Monoclinic Zn6SSe5 from first principles

Zn6SSe5 was built from Pb6SSe5 (C2/m; itself made from PbSe by substitution) by replacing Pb by Zn.

How was it computed?
We optimised the atoms and lattice with plane-wave PBE in VASP, keeping the symmetry. For comparison we relaxed it with the machine-learned potential PET-OMat-S.

Computing times, on virtual CPUs of a shared server
Method | k-points | One run
PBE (VASP) | 6×6×5 | 2.2 min on 6 CPUs
PET-OMat-S | n/a | under 1 s on 1 CPU
One run is the wall time to compute the 12-atom cell from scratch, at fixed geometry with those k-points, plus any analysis of its bands, orbitals and charges, which differs between methods.

A machine-learned potential finds that this structure, once disturbed, distorts and gains at least 126 meV per atom. The density of states is a broadened average over interpolated bands, and can be 20% or more from the value at the Fermi level itself. The orbitals' densities at the program's own Fermi level add up to more than the PBE density of states. Two such values in three are over 10% too low, and some by half. The formation energy's elemental references include the S8 molecule.

Where are the atoms?
The crystal is monoclinic (C2/m). Its primitive cell in fractional coordinates:
a, b, c = 6.537, 6.537, 6.523 Å; α, β, γ = 99.56°, 99.56°, 120.14°
S 0.5 0.5 0.5
Se 0.1677 0.8323 0.5
Se 0.3341 0.6659 0
Se 0.6659 0.3341 0
Se 0.8323 0.1677 0.5
Se 0 0 0
Zn 0.9019 0.5808 0.7439
Zn 0.0981 0.4192 0.2561
Zn 0.2618 0.2618 0.7492
Zn 0.4192 0.0981 0.2561
Zn 0.5808 0.9019 0.7439
Zn 0.7382 0.7382 0.2508

What is known of its stability?
At 0 K, PET-OMat-S finds it unstable, with imaginary vibration at the zone centre (down to 80i cm⁻¹).

What does the calculation predict?
Property | Method and value
Formation energy (eV/atom) | PBE gives −0.409, PET-OMat-S gives −0.414
Volume per atom (Å³) | PBE gives 18.94, PET-OMat-S gives 19.09
Density of states within 0.4 eV of E_F (states/eV per atom) | PBE gives 0.22

It has no band gap in PBE.